Orthorhombic La2Pt3Ag3 from first principles

This crystal was built from La2Pt3Hg3 (Amm2; itself made from Au3Cd by substitution) by replacing Hg by Ag.

We optimised the atoms and lattice with plane-wave r2SCAN in VASP, keeping the symmetry. For comparison we relaxed it with PBEsol (GPAW), the machine-learned potential MACE-MPA-0 and LDA (VASP).

Computing times, on virtual CPUs of a shared Intel Xeon server
Method | k-points | One run
r2SCAN (VASP) | 8×7×7 | not given
PBEsol (GPAW) | 8×7×7 | 3.3 min on 8 CPUs
LDA (VASP) | 8×7×7 | not given
MACE-MPA-0 | n/a | under 1 s on 1 CPU
One run is the wall time to compute the 8-atom cell from scratch, at fixed geometry with those k-points, plus any analysis of its bands, orbitals and charges, which differs between methods.

The density of states is a broadened average over interpolated bands, and can be 20% or more from the value at the Fermi level itself.

Orthorhombic, Amm2 (No. 38), with a = 4.594 Å, b = 5.844 Å, c = 12.721 Å
La 2b (1/2, 0, 0.3177), 2a (0, 0, 0.7159)
Pt 4d (0, 0.244, 0.4246), 2b (1/2, 0, 0.8738)
Ag 2a (0, 0, 0.1153), 4e (1/2, 0.258, 0.0640)

Property | r2SCAN | PBEsol | MACE-MPA-0 | LDA
Formation energy (eV/atom) | −0.606 | −0.507 | −0.568 | −0.520
Volume per atom (Å³) | 21.34 | 20.53 | 21.56 | 19.95
Bulk modulus (GPa) | n/a | n/a | 73 | n/a
Density of states at E_F (states/eV per atom) | 0.46 | 0.49 | n/a | 0.49

It has no band gap in r2SCAN.

At 0 K, MACE-MPA-0 finds no imaginary vibration in a supercell of 64 atoms.